Computed properties of Hf2Ti2Si3 (C2/m)

This crystal was derived from Hf2Ti2C3 (C2/m) by replacing C by Si.

VASP relaxed the cell in r2SCAN, with PBE PAW potentials (Si, Ti_sv, Hf_pv), a 520 eV cutoff, Gaussian smearing of 0.1 eV. A copy was also relaxed with PBEsol (GPAW), the machine-learned potential MACE-MPA-0 and SOGGA (VASP).

Computing times, on virtual CPUs of a shared Intel Xeon server
Method | k-points | One run
r2SCAN (VASP) | 10×10×6 | not given
r2SCAN (GPAW) | 10×10×6 | 6.5 min on 8 CPUs
PBEsol (GPAW) | 10×10×6 | 3 min on 6 CPUs
SOGGA (VASP) | 10×10×6 | not given
MACE-MPA-0 | n/a | under 1 s on 1 CPU
PBEsol+DMFT (w2dynamics) | 10×10×6 | not given
One run is the wall time to compute the 7-atom cell from scratch, at fixed geometry with those k-points, plus any analysis of its bands, orbitals and charges, which differs between methods. DMFT's k-points and times are for primitive cells, which can have fewer atoms, and one run covers its bands and all the iterations of its loop.

The cell's proportions changed by 45% as it relaxed. SOGGA is a GGA for solids, which keeps the gradient expansion to second order. The density of states is a broadened average over interpolated bands, and can be 20% or more from the value at the Fermi level itself.

The crystal is monoclinic (C2/m). Its primitive cell in extended XYZ format, in Å:
7
Lattice="4.9104 -1.8157 -0.6054 4.9104 1.8157 -0.6054 -1.7453 0 6.7274" pbc="T T T"
Si 0 0 0
Si 1.845 0 4.937
Si 6.231 0 0.579
Ti 0.459 0 2.768
Ti 7.616 0 2.748
Hf 3.317 0 0.95
Hf 4.759 0 4.566

At 0 K, MACE-MPA-0 finds no imaginary vibration in a supercell of 56 atoms.

Property | Method and value
Formation energy (eV/atom) | r2SCAN gives −0.585, PBEsol gives −0.632, MACE-MPA-0 gives −0.576, SOGGA gives −0.693
Volume per atom (Å³) | r2SCAN gives 16.59, PBEsol gives 16.37, MACE-MPA-0 gives 16.52, SOGGA gives 16.19
Bulk modulus (GPa) | MACE-MPA-0 gives 141
Density of states at E_F (states/eV per atom) | r2SCAN gives 0.56, PBEsol gives 0.62, SOGGA gives 0.62

It has no band gap in r2SCAN, and the states at the Fermi level are mainly Ti d and Hf d. Dynamical mean-field theory (PBEsol+DMFT in w2dynamics; U = 3.7 eV and J = 0.57 eV on Ti d) describes the paramagnet at 600 K. Such results depend on U and J. The paramagnet is a Fermi liquid. It has a mass enhancement of 1.1 and no large unscreened d moment.